Relaxed structures: RuRh7

One point defect at a time was put into RuRh7: Ru-on-Rh antisite (next to 12 Rh); O interstitial. The perfect cell has 32 atoms. Its lattice was held, and the atoms relaxed.

A neutral Ru-on-Rh antisite (next to 12 Rh) in RuRh7 (Fm-3m), 32-atom cell, relaxed in r2SCAN:
{"group": "Pm-3m", "cell": {"a": 7.595}, "sites": [["Rh", "3d", 0, 0, 0.5], ["Rh", "12i", 0, 0.25, 0.25], ["Rh", "12j", 0.2513, 0.2513, 0.5], ["Ru", "1a", 0, 0, 0], ["Ru", "1b", 0.5, 0.5, 0.5], ["Ru", "3c", 0, 0.5, 0.5]]}

A neutral Ru-on-Rh antisite (next to 12 Rh) in RuRh7 (Fm-3m), 32-atom cell, relaxed in PBEsol:
{"group": "Pm-3m", "cell": {"a": 7.556}, "sites": [["Rh", "3d", 0, 0, 0.5], ["Rh", "12i", 0, 0.25, 0.25], ["Rh", "12j", 0.2511, 0.2511, 0.5], ["Ru", "1a", 0, 0, 0], ["Ru", "1b", 0.5, 0.5, 0.5], ["Ru", "3c", 0, 0.5, 0.5]]}

A neutral O interstitial in RuRh7 (Fm-3m), 32-atom cell, relaxed in r2SCAN:
{"group": "R3m", "cell": {"a": 10.74, "c": 13.154}, "sites": [["O", "3a", 0, 0, 0.1193], ["Rh", "3a", 0, 0, 0.4965], ["Rh", "9b", 0.0009, 0.5005, 0.4966], ["Rh", "9b", 0.0834, 0.1668, 0.6632], ["Rh", "9b", 0.096, 0.1921, 0.1693], ["Rh", "9b", 0.1672, 0.0836, 0.3304], ["Rh", "9b", 0.1684, 0.0842, 0.8279], ["Rh", "18c", 0.0038, 0.2499, 0.496], ["Rh", "18c", 0.0822, 0.4151, 0.663], ["Ru", "3a", 0, 0, 0.9763], ["Ru", "9b", 0.1672, 0.3345, 0.3308]]}

A neutral O interstitial in RuRh7 (Fm-3m), 32-atom cell, relaxed in PBEsol:
{"group": "R3m", "cell": {"a": 10.686, "c": 13.087}, "sites": [["O", "3a", 0, 0, 0.1195], ["Rh", "3a", 0, 0, 0.4964], ["Rh", "9b", 0.0008, 0.5004, 0.4966], ["Rh", "9b", 0.0834, 0.1668, 0.6631], ["Rh", "9b", 0.0959, 0.1918, 0.1692], ["Rh", "9b", 0.1671, 0.0835, 0.3303], ["Rh", "9b", 0.1684, 0.0842, 0.8279], ["Rh", "18c", 0.0037, 0.2499, 0.496], ["Rh", "18c", 0.0823, 0.4152, 0.663], ["Ru", "3a", 0, 0, 0.9767], ["Ru", "9b", 0.1673, 0.3345, 0.3308]]}
